Relaxed structures: InP

In InP, one In atom in 16 was replaced by Si, Ga or Hg. All runs used one cell of 32 atoms, in which the atoms and the lattice relaxed.

Si substituting for In in InP (F-43m), 1 in 16, relaxed in LDA (VASP):
{"group": "I-43m", "cell": {"a": 11.615}, "sites": [["In", "6b", 0, 0, 0.5], ["In", "24g", 0.0022, 0.247, 0.753], ["P", "8c", 0.1141, 0.1141, 0.1141], ["P", "24g", 0.1236, 0.373, 0.373], ["Si", "2a", 0, 0, 0]]}

Ga substituting for In in InP (F-43m), 1 in 16, relaxed in LDA (VASP):
{"group": "I-43m", "cell": {"a": 11.612}, "sites": [["Ga", "2a", 0, 0, 0], ["In", "6b", 0, 0, 0.5], ["In", "24g", 0.0002, 0.2477, 0.7523], ["P", "8c", 0.1178, 0.1178, 0.1178], ["P", "24g", 0.1244, 0.3738, 0.3738]]}

Hg substituting for In in InP (F-43m), 1 in 16, relaxed in LDA (VASP):
{"group": "I-43m", "cell": {"a": 11.657}, "sites": [["Hg", "2a", 0, 0, 0], ["In", "6b", 0, 0, 0.5], ["In", "24g", 0.0015, 0.2494, 0.2494], ["P", "8c", 0.1243, 0.1243, 0.1243], ["P", "24g", 0.1247, 0.1247, 0.6256]]}
